Relaxed structures: FeCu8

Films of FeCu8 were cut with (100) or (110) faces. Each has the bulk's composition, and bare surfaces. Indices refer to the conventional cell of the ordered crystal (I4/mmm). On the cubic axes of the simpler crystal in which Fe and Cu aren't told apart, (100) is of the type {110} and (110) is of the type {100}. The in-plane lattice was held at the bulk's, and all atoms relaxed.

The (100) surface of FeCu8 (I4/mmm), 7.6 Å film, spin-polarized, not the ground state, relaxed in r2SCAN:
18
Lattice="7.6533 0 0 0 3.5599 0 0 0 19.3329" pbc="T T F"
Cu 2.539 0 6.544
Cu 5.114 0 6.544
Cu 0 0 6.593
Cu 1.276 1.78 7.72
Fe 3.827 1.78 7.687
Cu 6.377 1.78 7.72
Cu 2.55 0 9.049
Cu 5.103 0 9.049
Cu 0 0 9.062
Cu 1.276 1.78 10.284
Cu 3.827 1.78 10.271
Cu 6.377 1.78 10.284
Fe 0 0 11.646
Cu 2.551 0 11.613
Cu 5.102 0 11.613
Cu 3.827 1.78 12.74
Cu 1.287 1.78 12.789
Cu 6.366 1.78 12.789

The (100) surface of FeCu8 (I4/mmm), 7.6 Å film, spin-polarized, not the ground state, relaxed in PBEsol:
18
Lattice="7.5945 0 0 0 3.5478 0 0 0 19.3329" pbc="T T F"
Cu 0 0 6.605
Cu 2.538 0 6.573
Cu 5.056 0 6.573
Cu 1.269 1.774 7.731
Fe 3.797 1.774 7.72
Cu 6.326 1.774 7.731
Cu 2.533 0 9.048
Cu 5.061 0 9.048
Cu 0 0 9.066
Cu 1.264 1.774 10.285
Cu 3.797 1.774 10.267
Cu 6.331 1.774 10.285
Fe 0 0 11.613
Cu 2.528 0 11.602
Cu 5.066 0 11.602
Cu 3.797 1.774 12.728
Cu 1.259 1.774 12.76
Cu 6.335 1.774 12.76

The (110) surface of FeCu8 (I4/mmm), 10.7 Å film, spin-polarized, not the ground state, relaxed in r2SCAN:
18
Lattice="3.5599 0 0 -1.78 5.4117 0 0 0 21.9473" pbc="T T F"
Cu 0 0 6.474
Cu 1.78 1.809 6.515
Cu 0 3.602 6.515
Fe 1.78 0 8.232
Cu 0 1.8 8.271
Cu 1.78 3.611 8.271
Cu 0 0 10.074
Cu 1.78 1.805 10.075
Cu 0 3.607 10.075
Cu 1.78 0 11.873
Cu 0 1.805 11.872
Cu 1.78 3.607 11.872
Fe 0 0 13.715
Cu 1.78 1.8 13.677
Cu 0 3.611 13.677
Cu 0 1.809 15.432
Cu 1.78 3.602 15.432
Cu 1.78 0 15.473

The (110) surface of FeCu8 (I4/mmm), 10.7 Å film, spin-polarized, not the ground state, relaxed in PBEsol:
18
Lattice="3.5478 0 0 -1.7739 5.3702 0 0 0 21.9473" pbc="T T F"
Cu 0 0 6.537
Cu 1.774 1.789 6.55
Cu 0 3.581 6.55
Fe 1.774 0 8.252
Cu 0 1.785 8.292
Cu 1.774 3.585 8.292
Cu 0 0 10.068
Cu 1.774 1.785 10.078
Cu 0 3.585 10.078
Cu 1.774 0 11.879
Cu 0 1.785 11.87
Cu 1.774 3.585 11.87
Fe 0 0 13.695
Cu 1.774 1.785 13.655
Cu 0 3.585 13.655
Cu 1.774 0 15.411
Cu 0 1.789 15.398
Cu 1.774 3.581 15.398
